Relaxed structures: TlInBi2

In TlInBi2, every In atom was replaced by Al, Ga or Au. Each began in the structure of TlInBi2, and the atoms and the lattice relaxed within its symmetry.

TlInBi2 (P4/mmm), relaxed in PBEsol (GPAW):
{"group": "P4/mmm", "cell": {"a": 4.788, "c": 5.084}, "sites": [["Bi", "2e", 0, 0.5, 0.5], ["In", "1a", 0, 0, 0], ["Tl", "1c", 0.5, 0.5, 0]]}

TlAlBi2 (P4/mmm), unstable to distortion according to a learned potential, relaxed in PBEsol (GPAW):
{"group": "P4/mmm", "cell": {"a": 4.722, "c": 4.94}, "sites": [["Al", "1a", 0, 0, 0], ["Bi", "2e", 0, 0.5, 0.5], ["Tl", "1c", 0.5, 0.5, 0]]}

TlGaBi2 (P4/mmm), relaxed in PBEsol (GPAW):
{"group": "P4/mmm", "cell": {"a": 4.712, "c": 4.98}, "sites": [["Bi", "2e", 0, 0.5, 0.5], ["Ga", "1a", 0, 0, 0], ["Tl", "1c", 0.5, 0.5, 0]]}

TlAuBi2 (P4/mmm), unstable to distortion according to a learned potential, relaxed in PBEsol (GPAW):
{"group": "P4/mmm", "cell": {"a": 4.762, "c": 4.598}, "sites": [["Au", "1a", 0, 0, 0], ["Bi", "2e", 0, 0.5, 0.5], ["Tl", "1c", 0.5, 0.5, 0]]}

TlGaBi2 (P4/mmm), held on the lattice of TlInBi2, relaxed in PBEsol (GPAW):
{"group": "P4/mmm", "cell": {"a": 4.788, "c": 5.084}, "sites": [["Bi", "2e", 0, 0.5, 0.5], ["Ga", "1a", 0, 0, 0], ["Tl", "1c", 0.5, 0.5, 0]]}
